Relaxed structures: Co3NiCu3

Films of Co3NiCu3 with (11-20) faces were cut to different thicknesses. Each has the bulk's composition, and bare surfaces. The in-plane lattice was held at the bulk's, and all atoms relaxed.

The (11-20) surface of Co3NiCu3 (R3m), 3.7 Å film, spin-polarized, relaxed in r2SCAN:
21
Lattice="14.6659 0.0154 0 -0.4225 4.2679 0 0 0 15.4632" pbc="T T F"
Cu 8.235 1.509 6.516
Cu 5.96 2.768 6.51
Cu 12.267 3.387 6.522
Ni 2.008 0.89 6.599
Co -0.153 2.146 6.617
Co 3.741 4.005 6.645
Co 10.443 0.284 6.666
Co 0.072 0.021 7.732
Cu 6.231 0.655 7.732
Cu 12.492 1.261 7.732
Co 3.976 1.85 7.732
Co 10.238 2.422 7.732
Ni 1.801 3.014 7.732
Cu 7.954 3.617 7.732
Co 10.443 0.284 8.797
Co -0.153 2.146 8.846
Co 3.741 4.005 8.818
Ni 2.008 0.89 8.864
Cu 8.235 1.509 8.947
Cu 12.267 3.387 8.941
Cu 5.96 2.768 8.953

The (11-20) surface of Co3NiCu3 (R3m), 3.7 Å film, spin-polarized, relaxed in PBEsol:
21
Lattice="14.4349 0 0 -0.4203 4.2456 0 0 0 15.4632" pbc="T T F"
Cu 8.122 1.483 6.51
Cu 5.846 2.73 6.506
Cu 12.072 3.334 6.522
Ni 1.974 0.929 6.588
Co -0.149 2.128 6.635
Co 3.679 4.007 6.639
Co 10.283 0.252 6.665
Co 0.066 0.017 7.732
Cu 6.136 0.638 7.732
Cu 12.292 1.216 7.732
Co 3.881 1.858 7.732
Co 10.086 2.379 7.732
Ni 1.769 3.049 7.732
Cu 7.827 3.572 7.732
Co 10.283 0.252 8.798
Co -0.149 2.128 8.828
Co 3.679 4.007 8.824
Ni 1.974 0.929 8.875
Cu 12.072 3.334 8.941
Cu 8.122 1.483 8.953
Cu 5.846 2.73 8.957

The (11-20) surface of Co3NiCu3 (R3m), 4.9 Å film, spin-polarized, relaxed in r2SCAN:
28
Lattice="14.6659 0.0154 0 -0.4225 4.2679 0 0 0 16.6948" pbc="T T F"
Cu 8.227 1.535 6.531
Cu 5.961 2.765 6.53
Cu 12.268 3.344 6.547
Co 10.466 0.301 6.649
Ni 2.005 0.931 6.618
Co 3.708 3.99 6.649
Co -0.142 2.137 6.662
Cu 6.213 0.642 7.654
Cu 12.488 1.218 7.669
Co 3.98 1.831 7.686
Co 10.223 2.431 7.691
Ni 1.802 3.054 7.664
Cu 7.981 3.656 7.651
Co -0.354 4.267 7.662
Co 10.434 0.297 9.004
Ni 2.013 0.92 9.031
Cu 8.193 1.522 9.043
Co -0.143 2.133 9.033
Cu 6.002 2.776 9.041
Cu 12.277 3.352 9.026
Co 3.769 3.965 9.008
Co 0.069 0.003 10.032
Co 3.919 1.856 10.046
Co 10.255 2.435 10.046
Cu 12.479 1.21 10.148
Ni 1.794 3.065 10.077
Cu 6.172 0.631 10.164
Cu 8.016 3.669 10.164

The (11-20) surface of Co3NiCu3 (R3m), 4.9 Å film, spin-polarized, relaxed in PBEsol:
28
Lattice="14.4349 0 0 -0.4203 4.2456 0 0 0 16.6948" pbc="T T F"
Cu 8.114 1.49 6.518
Cu 5.855 2.734 6.515
Cu 12.076 3.341 6.532
Ni 1.971 0.919 6.604
Co 10.291 0.27 6.707
Co -0.135 2.13 6.674
Co 3.657 3.979 6.679
Co 0.053 0.017 7.681
Cu 6.111 0.63 7.664
Cu 12.287 1.225 7.671
Co 3.9 1.832 7.686
Co 10.077 2.405 7.684
Ni 1.766 3.038 7.676
Cu 7.855 3.588 7.664
Co 10.288 0.282 9.011
Ni 1.976 0.915 9.019
Cu 8.066 1.465 9.031
Co -0.157 2.139 9.013
Cu 5.9 2.752 9.031
Cu 12.077 3.348 9.024
Co 3.69 3.954 9.009
Co 0.075 0.007 10.021
Co 3.868 1.856 10.016
Co 10.081 2.393 9.988
Ni 1.761 3.042 10.091
Cu 6.065 0.611 10.18
Cu 12.286 1.218 10.163
Cu 7.904 3.613 10.176

The (11-20) surface of Co3NiCu3 (R3m), 6.2 Å film, spin-polarized, relaxed in r2SCAN:
35
Lattice="14.6659 0.0154 0 -0.4225 4.2679 0 0 0 17.9264" pbc="T T F"
Cu 8.217 1.524 6.493
Cu 5.965 2.779 6.495
Cu 12.27 3.333 6.524
Co 10.469 0.285 6.645
Ni 2.008 0.929 6.625
Co -0.119 2.148 6.643
Co 3.707 3.996 6.63
Cu 6.202 0.656 7.657
Cu 12.489 1.211 7.67
Co 3.97 1.869 7.708
Co 10.217 2.412 7.709
Ni 1.801 3.062 7.697
Cu 7.986 3.644 7.656
Co -0.366 4.265 7.711
Co 10.448 0.267 8.963
Ni 2.025 0.93 8.963
Cu 8.203 1.505 8.963
Co -0.151 2.112 8.963
Cu 5.995 2.791 8.963
Cu 12.262 3.339 8.963
Co 3.761 4.02 8.963
Co 3.97 1.869 10.219
Co 10.217 2.412 10.218
Ni 1.801 3.062 10.229
Co -0.366 4.265 10.215
Cu 6.202 0.656 10.27
Cu 12.489 1.211 10.256
Cu 7.986 3.644 10.27
Co 10.469 0.285 11.282
Ni 2.008 0.929 11.302
Co -0.119 2.148 11.284
Co 3.707 3.996 11.296
Cu 8.217 1.524 11.434
Cu 5.965 2.779 11.431
Cu 12.27 3.333 11.403

The (11-20) surface of Co3NiCu3 (R3m), 6.2 Å film, spin-polarized, relaxed in PBEsol:
35
Lattice="14.4349 0 0 -0.4203 4.2456 0 0 0 17.9264" pbc="T T F"
Cu 8.121 1.497 6.499
Cu 5.848 2.723 6.496
Cu 12.078 3.342 6.519
Ni 1.969 0.922 6.617
Co 10.298 0.268 6.698
Co -0.139 2.136 6.669
Co 3.662 3.974 6.669
Co 0.056 0.01 7.723
Cu 6.115 0.624 7.665
Cu 12.287 1.223 7.677
Co 3.887 1.838 7.721
Co 10.078 2.402 7.725
Ni 1.766 3.046 7.682
Cu 7.853 3.594 7.664
Co 10.279 0.283 8.963
Ni 1.978 0.925 8.963
Cu 8.094 1.476 8.963
Co -0.164 2.128 8.963
Cu 5.885 2.742 8.963
Cu 12.06 3.341 8.963
Co 3.699 3.961 8.963
Co 0.056 0.01 10.204
Cu 12.287 1.223 10.249
Co 3.887 1.838 10.206
Co 10.078 2.402 10.202
Ni 1.766 3.046 10.244
Cu 6.115 0.624 10.261
Cu 7.853 3.594 10.262
Co 10.298 0.268 11.229
Ni 1.969 0.922 11.309
Co -0.139 2.136 11.257
Co 3.662 3.974 11.257
Cu 8.121 1.497 11.427
Cu 5.848 2.723 11.431
Cu 12.078 3.342 11.407
